Relaxed structures: Ti3Co3Ge2Si

In Ti3Co3Ge2Si, every Ti atom was replaced by Zr, Mo or Hf. Each began in the structure of Ti3Co3Ge2Si, and the atoms and the lattice relaxed within its symmetry.

Hf3Co3Ge2Si (P-6), spin-polarized, relaxed in PBEsol (GPAW):
{"group": "P-6", "cell": {"a": 6.274, "c": 3.838}, "sites": [["Co", "3j", 0.2465, 0.0093, 0], ["Ge", "1b", 0, 0, 0.5], ["Ge", "1c", "1/3", "2/3", 0], ["Hf", "3k", 0.4322, 0.4274, 0.5], ["Si", "1e", "2/3", "1/3", 0]]}
